Al4Sb3As (R-3m)

Al4Sb3As was built from In4P3As (R-3m; itself made from InP by substitution) by replacing In by Al, then replacing P by Sb.

We optimised the atoms and lattice with plane-wave r2SCAN in our DFT code, keeping the symmetry. For comparison we relaxed it with the hybrid HSE06 (our DFT code), PBEsol (our DFT code) and the machine-learned potential PET-OMAD-S.

Computing times, on virtual CPUs of a shared AMD EPYC server
Method | k-points | One run
r2SCAN (our DFT code) | 11×11×11 | 1.8 min on 1 CPU
r2SCAN (VASP) | 11×11×11 | not given
PBEsol (our DFT code) | 11×11×11 | 69 s on 1 CPU
r2SCAN+rVV10 (our DFT code) | 11×11×11 | 96 s on 1 CPU
HSE06 (our DFT code) | 9×9×9 | 33 s on 16 CPUs
PET-OMAD-S | n/a | under 1 s on 1 CPU
One run is the wall time to compute the 8-atom cell from scratch, at fixed geometry with those k-points, plus any analysis of its bands, orbitals and charges, which differs between methods.

HSE06 tends to make a metal's bands too wide and its moments too large, so a GGA is often nearer to measurement. The density of states is a broadened average over interpolated bands, and can be 20% or more from the value at the Fermi level itself.

Formation energy (eV/atom): r2SCAN gives −0.025, HSE06 gives −0.048, PBEsol gives −0.037, PET-OMAD-S gives −0.030
Volume per atom (Å³): r2SCAN gives 22.12, HSE06 gives 21.87, PBEsol gives 21.74, PET-OMAD-S gives 21.67
Bulk modulus (GPa): HSE06 gives 73, PBEsol gives 72, PET-OMAD-S gives 66
Density of states at E_F (states/eV per atom): r2SCAN gives 0.40, HSE06 gives 0.36, PBEsol gives 0.41
Shear modulus (GPa): PBEsol gives 27, PET-OMAD-S gives 29
Debye temperature from elasticity (K): PBEsol gives 272, PET-OMAD-S gives 279
Highest phonon at Γ (cm⁻¹): r2SCAN gives 282, HSE06 gives 283, PBEsol gives 278, PET-OMAD-S gives 271

It has no band gap in r2SCAN. It has none in HSE06 either.

At 0 K, r2SCAN finds no imaginary vibration at the zone centre, though PET-OMAD-S finds a vibration that is very soft or unstable.

Trigonal, R-3m (No. 166, hexagonal axes), with a = 3.905 Å, c = 40.201 Å
Sb 6c (0, 0, 0.2524), 3b (0, 0, 1/2)
As 3a (0, 0, 0)
Al 6c (0, 0, 0.3689), 6c (0, 0, 0.1230)